Relaxed structures: SnTe

Hydrostatic pressure was applied to SnTe. The atoms and the lattice relaxed at each pressure.

SnTe (Pnma), relaxed in rev-vdW-DF2 (VASP):
{"group": "Pnma", "cell": {"a": 12.269, "b": 4.487, "c": 4.64}, "sites": [["Sn", "4c", 0.1193, 0.25, 0.0802], ["Te", "4c", 0.139, 0.75, 0.5206]]}

SnTe (Pnma), at 1 GPa, relaxed in r2SCAN+rVV10 (our DFT code):
{"group": "Pnma", "cell": {"a": 12.098, "b": 4.399, "c": 4.672}, "sites": [["Sn", "4c", 0.1172, 0.25, 0.0849], ["Te", "4c", 0.1416, 0.75, 0.5108]]}

SnTe (Pnma), at 1 GPa, relaxed in rVV10 (our DFT code):
{"group": "Pnma", "cell": {"a": 12.366, "b": 4.522, "c": 4.696}, "sites": [["Sn", "4c", 0.1203, 0.25, 0.0866], ["Te", "4c", 0.1386, 0.75, 0.5211]]}

SnTe (Pnma), at 1 GPa, relaxed in rev-vdW-DF2 (VASP):
{"group": "Pnma", "cell": {"a": 12.125, "b": 4.447, "c": 4.572}, "sites": [["Sn", "4c", 0.1168, 0.25, 0.0656], ["Te", "4c", 0.139, 0.75, 0.5158]]}

SnTe (Pnma), at 2 GPa, relaxed in r2SCAN+rVV10 (our DFT code):
{"group": "Pnma", "cell": {"a": 12.0, "b": 4.375, "c": 4.593}, "sites": [["Sn", "4c", 0.1159, 0.25, 0.0752], ["Te", "4c", 0.1411, 0.75, 0.5109]]}

SnTe (Pnma), at 2 GPa, relaxed in rVV10 (our DFT code):
{"group": "Pnma", "cell": {"a": 12.229, "b": 4.49, "c": 4.636}, "sites": [["Sn", "4c", 0.1182, 0.25, 0.0756], ["Te", "4c", 0.1386, 0.75, 0.5172]]}

SnTe (Pnma), at 2 GPa, relaxed in rev-vdW-DF2 (VASP):
{"group": "Pnma", "cell": {"a": 12.017, "b": 4.412, "c": 4.518}, "sites": [["Sn", "4c", 0.1152, 0.25, 0.0521], ["Te", "4c", 0.139, 0.75, 0.5123]]}

SnTe (Pnma), at 3 GPa, relaxed in r2SCAN+rVV10 (our DFT code):
{"group": "Pnma", "cell": {"a": 11.918, "b": 4.348, "c": 4.533}, "sites": [["Sn", "4c", 0.1149, 0.25, 0.0659], ["Te", "4c", 0.1408, 0.75, 0.5106]]}

SnTe (Pnma), at 3 GPa, relaxed in rVV10 (our DFT code):
{"group": "Pnma", "cell": {"a": 12.125, "b": 4.459, "c": 4.583}, "sites": [["Sn", "4c", 0.1168, 0.25, 0.0657], ["Te", "4c", 0.1385, 0.75, 0.5147]]}

SnTe (Pnma), at 3 GPa, relaxed in rev-vdW-DF2 (VASP):
{"group": "Pnma", "cell": {"a": 11.92, "b": 4.384, "c": 4.479}, "sites": [["Sn", "4c", 0.1142, 0.25, 0.0425], ["Te", "4c", 0.1387, 0.75, 0.5101]]}

SnTe (Pnma), at 4 GPa, relaxed in r2SCAN+rVV10 (our DFT code):
{"group": "Pnma", "cell": {"a": 11.849, "b": 4.322, "c": 4.483}, "sites": [["Sn", "4c", 0.1141, 0.25, 0.0564], ["Te", "4c", 0.1405, 0.75, 0.5098]]}

SnTe (Pnma), at 4 GPa, relaxed in rVV10 (our DFT code):
{"group": "Pnma", "cell": {"a": 12.036, "b": 4.431, "c": 4.536}, "sites": [["Sn", "4c", 0.1158, 0.25, 0.0549], ["Te", "4c", 0.1384, 0.75, 0.5118]]}

SnTe (Pnma), at 4 GPa, relaxed in rev-vdW-DF2 (VASP):
{"group": "Pnma", "cell": {"a": 11.846, "b": 4.367, "c": 4.429}, "sites": [["Sn", "4c", 0.114, 0.25, 0.0252], ["Te", "4c", 0.1381, 0.75, 0.5058]]}

SnTe (Pnma), at 4 GPa, relaxed in LDA (CP2K):
{"group": "Pnma", "cell": {"a": 11.684, "b": 4.277, "c": 4.42}, "sites": [["Sn", "4c", 0.1129, 0.25, 0.0537], ["Te", "4c", 0.1394, 0.75, 0.5117]]}
